Computed properties of Mo3Co (Pm-3n)

Mo3Co was derived from Mo3Ir (Pm-3n) by replacing Ir by Co.

Structure relaxed by PBEsol in the program Quantum ESPRESSO. Also run on that structure: r2SCAN (Quantum ESPRESSO) and LDA (VASP). Relaxed separately: the machine-learned potential PET-OMat-S.

Computing times, on virtual CPUs of a shared Intel Xeon server
Method | k-points | One run
PBEsol (Quantum ESPRESSO) | 8×8×8 | 2 min on 8 CPUs
LDA (VASP) | 8×8×8 | not given
r2SCAN (Quantum ESPRESSO) | 8×8×8 | 6.2 min on 16 CPUs
PET-OMat-S | n/a | under 1 s on 1 CPU
One run is the wall time to compute the 8-atom cell from scratch, at fixed geometry with those k-points, plus any analysis of its bands, orbitals and charges, which differs between methods.

The density of states is a broadened average over interpolated bands, and can be 20% or more from the value at the Fermi level itself. Bulk Mo3Co was computed with parallel spins. At its relaxed geometry under PBEsol, one antiparallel start ends about 80 meV per magnetic atom higher, and no other order was tried.

data_Mo3Co
_symmetry_space_group_name_H-M 'Pm-3n'
_symmetry_Int_Tables_number 223
_cell_length_a 4.826
_cell_length_b 4.826
_cell_length_c 4.826
_cell_angle_alpha 90
_cell_angle_beta 90
_cell_angle_gamma 90
loop_
_atom_site_label
_atom_site_fract_x
_atom_site_fract_y
_atom_site_fract_z
Mo1 0 0.5 0.25
Co1 0 0 0

Formation energy (eV/atom): PBEsol gives 0.064, PET-OMat-S gives 0.060
Spin moment per atom (μB): PBEsol gives 0.33, r2SCAN gives 0.56, LDA gives 0.19
Volume per atom (Å³): PBEsol gives 14.05, PET-OMat-S gives 14.49
Bulk modulus (GPa): PET-OMat-S gives 241
Density of states at E_F (states/eV per atom): PBEsol gives 1.14, r2SCAN gives 0.86, LDA gives 1.34

It has no band gap in PBEsol, and the states at the Fermi level are mainly Mo d and Co d.

At 0 K, PET-OMat-S finds no imaginary vibration in a supercell of 64 atoms. In PBEsol it is unstable against its elements.